Relaxed structures: Sn5S2Se3

Films of Sn5S2Se3 with (11-20) faces were cut to different thicknesses. Each has the bulk's composition, and bare surfaces. Indices refer to the conventional cell of the ordered crystal (R-3m). On the cubic axes of the simpler crystal in which S and Se aren't told apart, (11-20) is of the type {110}. The in-plane lattice was held at the bulk's, and all atoms relaxed.

Sn5S2Se3 (R-3m), relaxed in PBE (Quantum ESPRESSO):
{"group": "R-3m", "cell": {"a": 4.226, "c": 51.728}, "sites": [["S", "6c", 0, 0, 0.1985], ["Se", "3a", 0, 0, 0], ["Se", "6c", 0, 0, 0.4021], ["Sn", "3b", 0, 0, 0.5], ["Sn", "6c", 0, 0, 0.1031], ["Sn", "6c", 0, 0, 0.299]]}

The (11-20) surface of Sn5S2Se3 (R-3m), 4.2 Å film, relaxed in PBE (Quantum ESPRESSO):
20
Lattice="17.4144 0.0001 0 -1.0255 7.2471 0 0 0 15.1125" pbc="T T F"
Sn 8.707 0 6.497
Sn 11.661 3.022 6.521
Sn 4.728 4.225 6.521
Sn 1.578 1.41 6.551
Sn 14.811 5.837 6.551
Se 13.746 0.801 6.766
Se -0.513 3.624 6.765
Se 2.643 6.446 6.766
S 6.718 2.112 6.988
S 9.671 5.135 6.988
S 10.184 1.511 8.124
S 6.205 5.736 8.124
Se 0 0 8.347
Se 3.156 2.823 8.347
Se 13.233 4.424 8.347
Sn 5.241 0.601 8.591
Sn 15.324 2.213 8.561
Sn 8.194 3.624 8.615
Sn 1.065 5.034 8.561
Sn 11.148 6.646 8.591

The (11-20) surface of Sn5S2Se3 (R-3m), 6.3 Å film, relaxed in PBE (Quantum ESPRESSO):
30
Lattice="17.4144 0.0001 0 -1.0255 7.2471 0 0 0 17.2249" pbc="T T F"
Sn 8.707 0 6.146
Sn 11.135 2.128 6.2
Sn 5.254 5.12 6.2
Se 13.349 0.685 6.526
Se 3.04 6.562 6.526
Se -0.513 3.624 6.553
Sn 1.369 1.676 6.667
Sn 15.02 5.572 6.667
S 7.102 2.13 6.811
S 9.287 5.117 6.811
Se 0 0 8.612
Sn 5.464 0.82 8.612
S 10.235 1.61 8.612
Sn 14.885 2.025 8.612
Se 3.026 2.745 8.612
Sn 8.194 3.624 8.612
Se 13.363 4.502 8.612
Sn 1.504 5.222 8.612
S 6.154 5.638 8.612
Sn 10.925 6.428 8.612
S 7.102 2.13 10.414
S 9.287 5.117 10.414
Sn 1.369 1.676 10.558
Sn 15.02 5.572 10.558
Se 13.349 0.685 10.699
Se -0.513 3.624 10.672
Se 3.04 6.562 10.699
Sn 11.135 2.128 11.025
Sn 5.254 5.12 11.025
Sn 8.707 0 11.079

The (11-20) surface of Sn5S2Se3 (R-3m), 8.4 Å film, relaxed in PBE (Quantum ESPRESSO):
40
Lattice="17.4144 0.0001 0 -1.0255 7.2471 0 0 0 19.3374" pbc="T T F"
Sn 8.707 0 6.378
Sn 1.574 1.415 6.43
Sn 11.638 2.995 6.395
Sn 4.751 4.252 6.395
Sn 14.815 5.832 6.43
Se 13.724 0.757 6.53
Se -0.513 3.624 6.506
Se 2.665 6.491 6.53
S 6.736 2.151 6.749
S 9.653 5.096 6.749
S 10.185 1.496 8.033
S 6.204 5.751 8.033
Se 3.154 2.842 8.235
Se 13.235 4.405 8.235
Se 0 0 8.262
Sn 15.322 2.202 8.329
Sn 1.067 5.045 8.329
Sn 5.241 0.634 8.381
Sn 8.194 3.624 8.425
Sn 11.147 6.613 8.381
Sn 8.707 0 10.912
Sn 1.58 1.422 11.008
Sn 11.66 2.989 10.956
Sn 4.729 4.258 10.956
Sn 14.809 5.825 11.008
Se 13.748 0.782 11.102
Se -0.513 3.624 11.076
Se 2.641 6.465 11.102
S 6.717 2.128 11.304
S 9.672 5.119 11.304
S 10.166 1.473 12.588
S 6.223 5.775 12.588
Se 0 0 12.832
Se 3.177 2.867 12.808
Se 13.211 4.38 12.808
Sn 5.264 0.629 12.942
Sn 15.328 2.209 12.907
Sn 1.061 5.039 12.907
Sn 11.125 6.618 12.942
Sn 8.194 3.624 12.96
